Relaxed structures: TiHfCN

In TiHfCN, one Ti atom in 8 was replaced by W or Bi. All runs used one cell of 32 atoms, in which the atoms and the lattice relaxed.

W substituting for Ti in TiHfCN (P4/mmm), 1 in 8, relaxed in PBE (VASP):
{"group": "I4/mmm", "cell": {"a": 8.863, "c": 9.007}, "sites": [["C", "8i", 0, 0.2505, 0], ["C", "8j", 0, 0.2502, 0.5], ["Hf", "16n", 0, 0.2498, 0.2496], ["N", "4d", 0, 0.5, 0.25], ["N", "4e", 0, 0, 0.2525], ["N", "8f", 0.25, 0.25, 0.25], ["Ti", "2b", 0, 0, 0.5], ["Ti", "4c", 0, 0.5, 0], ["Ti", "8h", 0.2492, 0.2492, 0.5], ["W", "2a", 0, 0, 0]]}

Bi substituting for Ti in TiHfCN (P4/mmm), 1 in 8, relaxed in PBE (VASP):
{"group": "I4/mmm", "cell": {"a": 8.986, "c": 9.103}, "sites": [["Bi", "2a", 0, 0, 0], ["C", "8i", 0, 0.2665, 0], ["C", "8j", 0, 0.2485, 0.5], ["Hf", "16n", 0, 0.253, 0.2526], ["N", "4d", 0, 0.5, 0.25], ["N", "4e", 0, 0, 0.2635], ["N", "8f", 0.25, 0.25, 0.25], ["Ti", "2b", 0, 0, 0.5], ["Ti", "4c", 0, 0.5, 0], ["Ti", "8h", 0.2437, 0.2437, 0.5]]}
